Relaxed structures: Hf4ZnInN2

In Hf4ZnInN2, one Zn atom in 4 was replaced by Al or Ni. All runs used one cell of 32 atoms, in which the atoms and the lattice relaxed.

Hf4ZnInN2 (P-6m2), relaxed in PBEsol:
{"group": "P-6m2", "cell": {"a": 3.216, "c": 14.125}, "sites": [["Hf", "2g", 0, 0, 0.3282], ["Hf", "2h", "1/3", "2/3", 0.1542], ["In", "1d", "1/3", "2/3", 0.5], ["N", "2i", "2/3", "1/3", 0.2407], ["Zn", "1a", 0, 0, 0]]}

Hf4ZnInN2 (P-6m2), relaxed in HSE06:
{"group": "P-6m2", "cell": {"a": 3.239, "c": 14.282}, "sites": [["Hf", "2g", 0, 0, 0.3287], ["Hf", "2h", "1/3", "2/3", 0.1561], ["In", "1d", "1/3", "2/3", 0.5], ["N", "2i", "2/3", "1/3", 0.2413], ["Zn", "1a", 0, 0, 0]]}

Al substituting for Zn in Hf4ZnInN2 (P-6m2), 1 in 4, relaxed in r2SCAN:
{"group": "P-6m2", "cell": {"a": 6.457, "c": 14.303}, "sites": [["Al", "1c", "1/3", "2/3", 0], ["Hf", "2g", 0, 0, 0.1536], ["Hf", "2h", "1/3", "2/3", 0.3293], ["Hf", "6n", 0.3326, 0.1663, 0.3289], ["Hf", "6n", 0.5008, 0.0017, 0.1553], ["In", "1b", 0, 0, 0.5], ["In", "3k", 0.5001, 0.0001, 0.5], ["N", "2i", "2/3", "1/3", 0.2424], ["N", "6n", 0.1667, 0.3335, 0.2409], ["Zn", "3j", 0.3432, 0.1716, 0]]}

Al substituting for Zn in Hf4ZnInN2 (P-6m2), 1 in 4, relaxed in PBEsol:
{"group": "P-6m2", "cell": {"a": 6.419, "c": 14.217}, "sites": [["Al", "1c", "1/3", "2/3", 0], ["Hf", "2g", 0, 0, 0.154], ["Hf", "2h", "1/3", "2/3", 0.3293], ["Hf", "6n", 0.3326, 0.1663, 0.3289], ["Hf", "6n", 0.5008, 0.0016, 0.1559], ["In", "1b", 0, 0, 0.5], ["In", "3k", 0.5, 0, 0.5], ["N", "2i", "2/3", "1/3", 0.2429], ["N", "6n", 0.1667, 0.3333, 0.2415], ["Zn", "3j", 0.3433, 0.1716, 0]]}

Al substituting for Zn in Hf4ZnInN2 (P-6m2), 1 in 4, relaxed in HSE06:
{"group": "P-6m2", "cell": {"a": 6.463, "c": 14.358}, "sites": [["Al", "1c", "1/3", "2/3", 0], ["Hf", "2g", 0, 0, 0.1563], ["Hf", "2h", "1/3", "2/3", 0.3294], ["Hf", "6n", 0.333, 0.1665, 0.3291], ["Hf", "6n", 0.5008, 0.0015, 0.1565], ["In", "1b", 0, 0, 0.5], ["In", "3k", 0, 0.5, 0.5], ["N", "2i", "2/3", "1/3", 0.2429], ["N", "6n", 0.1669, 0.3339, 0.2417], ["Zn", "3j", 0.3382, 0.1691, 0]]}

Ni substituting for Zn in Hf4ZnInN2 (P-6m2), 1 in 4, relaxed in r2SCAN:
{"group": "P-6m2", "cell": {"a": 6.463, "c": 14.124}, "sites": [["Hf", "2g", 0, 0, 0.1567], ["Hf", "2h", "1/3", "2/3", 0.3271], ["Hf", "6n", 0.0052, 0.5026, 0.1483], ["Hf", "6n", 0.335, 0.1675, 0.3268], ["In", "1b", 0, 0, 0.5], ["In", "3k", 0.5002, 0.0004, 0.5], ["N", "2i", "2/3", "1/3", 0.2368], ["N", "6n", 0.1678, 0.3355, 0.2386], ["Ni", "1c", "1/3", "2/3", 0], ["Zn", "3j", 0.3064, 0.1532, 0]]}

Ni substituting for Zn in Hf4ZnInN2 (P-6m2), 1 in 4, relaxed in PBEsol:
{"group": "P-6m2", "cell": {"a": 6.424, "c": 14.041}, "sites": [["Hf", "2g", 0, 0, 0.1566], ["Hf", "2h", "1/3", "2/3", 0.3271], ["Hf", "6n", 0.005, 0.5025, 0.1491], ["Hf", "6n", 0.3349, 0.1674, 0.3269], ["In", "1b", 0, 0, 0.5], ["In", "3k", 0.5001, 0.0003, 0.5], ["N", "2i", "2/3", "1/3", 0.2375], ["N", "6n", 0.1676, 0.3351, 0.2393], ["Ni", "1c", "1/3", "2/3", 0], ["Zn", "3j", 0.3117, 0.1558, 0]]}

Ni substituting for Zn in Hf4ZnInN2 (P-6m2), 1 in 4, relaxed in HSE06:
{"group": "P-6m2", "cell": {"a": 6.469, "c": 14.184}, "sites": [["Hf", "2g", 0, 0, 0.1575], ["Hf", "2h", "1/3", "2/3", 0.3274], ["Hf", "6n", 0.0054, 0.5027, 0.1508], ["Hf", "6n", 0.3344, 0.1672, 0.3272], ["In", "1b", 0, 0, 0.5], ["In", "3k", 0.5004, 0.0008, 0.5], ["N", "2i", "2/3", "1/3", 0.2383], ["N", "6n", 0.1673, 0.3347, 0.2396], ["Ni", "1c", "1/3", "2/3", 0], ["Zn", "3j", 0.3122, 0.1561, 0]]}
